Relaxed structures: Ag2GaBSe4

In Ag2GaBSe4, one Ga atom in 4 was replaced by Al or Hg. All runs used one cell of 32 atoms, in which the atoms and the lattice relaxed.

Al substituting for Ga in Ag2GaBSe4 (I-4), 1 in 4, relaxed in r2SCAN (VASP):
{"group": "I-4", "cell": {"a": 8.314, "c": 20.301}, "sites": [["Ag", "4e", 0, 0, 0.25], ["Ag", "4f", 0, 0.5, 0.0002], ["Ag", "8g", 0.2466, 0.7503, 0.8758], ["Al", "2a", 0, 0, 0], ["B", "8g", 0.2492, 0.2497, 0.375], ["Ga", "2b", 0, 0, 0.5], ["Ga", "2c", 0, 0.5, 0.25], ["Ga", "2d", 0, 0.5, 0.75], ["Se", "8g", 0.0412, 0.236, 0.4315], ["Se", "8g", 0.042, 0.7363, 0.6816], ["Se", "8g", 0.0426, 0.7362, 0.1816], ["Se", "8g", 0.0449, 0.2342, 0.9331]]}

Al substituting for Ga in Ag2GaBSe4 (I-4), 1 in 4, relaxed in PBEsol (VASP):
{"group": "I-4", "cell": {"a": 8.168, "c": 20.534}, "sites": [["Ag", "4e", 0, 0, 0.2499], ["Ag", "4f", 0, 0.5, 0.0004], ["Ag", "8g", 0.2465, 0.7509, 0.8759], ["Al", "2a", 0, 0, 0], ["B", "8g", 0.249, 0.2492, 0.3749], ["Ga", "2b", 0, 0, 0.5], ["Ga", "2c", 0, 0.5, 0.25], ["Ga", "2d", 0, 0.5, 0.75], ["Se", "8g", 0.0387, 0.2389, 0.431], ["Se", "8g", 0.0389, 0.7395, 0.6812], ["Se", "8g", 0.0403, 0.7392, 0.1812], ["Se", "8g", 0.0427, 0.2378, 0.9325]]}

Hg substituting for Ga in Ag2GaBSe4 (I-4), 1 in 4, relaxed in r2SCAN (VASP):
{"group": "I-4", "cell": {"a": 8.29, "c": 20.782}, "sites": [["Ag", "4e", 0, 0, 0.2411], ["Ag", "4f", 0, 0.5, 0.002], ["Ag", "8g", 0.2487, 0.7503, 0.8727], ["B", "8g", 0.2386, 0.7518, 0.6269], ["Ga", "2b", 0, 0, 0.5], ["Ga", "2c", 0, 0.5, 0.25], ["Ga", "2d", 0, 0.5, 0.75], ["Hg", "2a", 0, 0, 0], ["Se", "8g", 0.0372, 0.745, 0.6864], ["Se", "8g", 0.041, 0.234, 0.4308], ["Se", "8g", 0.0445, 0.2544, 0.9254], ["Se", "8g", 0.0474, 0.7317, 0.1802]]}

Hg substituting for Ga in Ag2GaBSe4 (I-4), 1 in 4, relaxed in PBEsol (VASP):
{"group": "I-4", "cell": {"a": 8.155, "c": 20.931}, "sites": [["Ag", "4e", 0, 0, 0.242], ["Ag", "4f", 0, 0.5, 0.0015], ["Ag", "8g", 0.2494, 0.7499, 0.8724], ["B", "8g", 0.2395, 0.7519, 0.6265], ["Ga", "2b", 0, 0, 0.5], ["Ga", "2c", 0, 0.5, 0.25], ["Ga", "2d", 0, 0.5, 0.75], ["Hg", "2a", 0, 0, 0], ["Se", "8g", 0.0356, 0.7476, 0.6857], ["Se", "8g", 0.0385, 0.2376, 0.4306], ["Se", "8g", 0.0415, 0.2556, 0.9255], ["Se", "8g", 0.0448, 0.7348, 0.1798]]}
